Relaxed structures: As5P3

The As and P atoms of As5P3 were arranged in different patterns on the sites that they share. All patterns used one cell of 8 atoms, and the atoms and the lattice relaxed.

As5P3 (P1), P1 order with 75% unlike pairs, relaxed in r2SCAN+D3(BJ):
8
Lattice="3.52 0.0271 4.5743 -3.5202 0.0265 4.5747 1.7596 -5.4586 -0.0333" pbc="T T T"
P 1.751 -1.095 1.947
As -0.04 -4.286 2.565
P -1.76 -4.352 4.152
As 1.759 -4.25 4.229
As 3.521 -1.14 4.941
As -0.001 -1.169 4.965
P 1.769 -1.064 6.523
As 0.039 -4.264 7.141

As5P3 (P1), P1 order with 75% unlike pairs, relaxed in rVV10:
8
Lattice="3.6101 0.0342 4.6443 -3.6098 0.0351 4.6443 1.8056 -5.5218 -0.0427" pbc="T T T"
P 1.796 -1.125 1.986
As -0.046 -4.32 2.584
P -1.804 -4.377 4.211
As 1.806 -4.265 4.287
As 0 -1.19 5.04
As 3.61 -1.158 5.014
P 1.814 -1.082 6.634
As 0.048 -4.294 7.229

As5P3 (P1), P1 order with 58% unlike pairs, relaxed in r2SCAN+D3(BJ):
8
Lattice="3.5191 -0.1013 4.5739 -3.5195 -0.0976 4.5746 1.7598 -5.4536 0.0469" pbc="T T T"
As 1.765 -1.2 1.874
As 0.037 -4.308 2.743
P -1.71 -4.459 4.327
P 1.806 -4.419 4.3
As 0.045 -1.245 4.786
P 3.567 -1.149 4.863
As 1.847 -1.31 6.445
As 0.058 -4.395 7.325

As5P3 (P1), P1 order with 58% unlike pairs, relaxed in rVV10:
8
Lattice="3.6092 -0.111 4.6442 -3.6102 -0.1065 4.6453 1.8056 -5.517 0.0573" pbc="T T T"
As 1.803 -1.238 1.9
As 0.039 -4.347 2.799
P -1.753 -4.513 4.422
P 1.852 -4.46 4.391
As 0.044 -1.275 4.842
P 3.659 -1.18 4.919
As 1.901 -1.363 6.539
As 0.06 -4.437 7.455

As5P3 (P1), P1 order with 42% unlike pairs, relaxed in r2SCAN+D3(BJ):
8
Lattice="3.5172 -0.0492 4.5812 -3.5178 -0.028 4.582 1.7713 -5.4706 -0.0286" pbc="T T T"
As 1.856 -1.204 1.927
As 0.112 -4.326 2.601
P 1.817 -4.447 4.206
As -1.687 -4.29 4.259
As 3.514 -1.233 4.876
P 0.092 -1.096 4.932
P 1.741 -1.142 6.425
As 0.014 -4.332 7.197

As5P3 (P1), P1 order with 42% unlike pairs, relaxed in rVV10:
8
Lattice="3.6055 -0.06 4.6494 -3.6087 -0.0254 4.6522 1.8265 -5.5415 -0.0252" pbc="T T T"
As 1.907 -1.244 1.956
As 0.134 -4.37 2.642
P 1.876 -4.504 4.289
As -1.718 -4.32 4.338
As 3.59 -1.272 4.938
P 0.099 -1.122 4.996
P 1.774 -1.179 6.522
As 0.017 -4.373 7.307
